Magnetic moments of Mn4NiGe (P4/mcc)

The starting structure is that of Nb4CoSi (P4/mcc), with Nb replaced by Mn, Si replaced by Ge, and Co replaced by Ni.

VASP relaxed the atoms and the lattice in PBE, with PBE PAW potentials (Mn_pv, Ni_pv, Ge_d), a 520 eV cutoff, Gaussian smearing of 0.1 eV and 5×3×3 k-points along the computed cell's own vectors. The spins are collinear and spin–orbit coupling is left out, so no moment has an orbital part. An atom's moment is the part within a sphere round it, so the atoms' moments needn't add up to the cell's. In a test, such moments on V to Ni lay typically 0.2 to 0.4 μB from measured ordered moments. In a test, a search of spin orders like the one below ended with antiparallel spins for three in four known antiferromagnets, and with parallel ones for seven in eight ferromagnets.

Computing times, on virtual CPUs of a shared server
Method | k-points | Work | Runs | Total CPU time
PBE (VASP) | 5×3×3 | 1 cell of 24 atoms, relaxed | 11 | 6.3 h
A total includes any relaxation, mostly from another method's geometry, and further runs for band edges, spin states, other properties or references, whose cells and meshes can differ.

The PBE formation energy is against the pure elements, each relaxed by the same method, and has no fitted corrections. In a test on known compounds, such values lay typically 0.05 eV per atom from measured enthalpies, and over 0.18 in one case of ten.

The crystal is tetragonal (P4/mcc). Its 24-atom cell in POSCAR format:
Mn4NiGe
1.0
0 0 -4.9645
-5.687 -5.687 0
-5.687 5.687 0
Mn Ni Ge
16 4 4
Direct
0.5 0.7568 0.896
0.5 0.2432 0.104
0.5 0.604 0.2568
0.5 0.396 0.7432
0 0.396 0.2568
0 0.2432 0.896
0 0.7568 0.104
0 0.604 0.7432
0.5 0.2568 0.396
0.5 0.7432 0.604
0.5 0.104 0.7568
0.5 0.896 0.2432
0 0.896 0.7568
0 0.7432 0.396
0 0.2568 0.604
0 0.104 0.2432
0.25 0 0
0.75 0 0
0.25 0.5 0.5
0.75 0.5 0.5
0.25 0.5 0
0.75 0.5 0
0.25 0 0.5
0.75 0 0.5

Spin moments in μB, in the same order of atoms:
PBE: 2.92 2.92 −2.92 −2.92 −2.92 2.92 2.92 −2.92 −2.92 −2.92 2.92 2.92 2.92 −2.92 −2.92 2.92 0.77 0.77 −0.77 −0.77 0.00 0.00 0.00 0.00

Property | Method and value
Net spin moment of the 24-atom cell | PBE gives 0.00 μB
Formation energy | PBE gives 0.156 eV/atom
Volume | PBE gives 13.38 Å³ per atom

In PBE the state given has antiparallel spins that cancel, and no gap or one of under 0.1 eV. Its spins started with sizes of 4 μB on Mn and 1.5 μB on Ni. The cell was doubled to hold this order. The crystal was first relaxed from a start with parallel spins, and two other patterns of signs were then tried at that geometry. The lower lay 76 meV per atom of Mn or Ni below the first state, so it was relaxed in its turn and is the one given. The first had parallel spins, with a net moment of 55.12 μB for this cell. An order that wasn't tried may lie lower. The relaxation kept the symmetry of the atoms and their starting spins. Any distortions of under 0.02 Å were then averaged out.

As the formation energy is positive, the crystal is unstable against its elements in this method.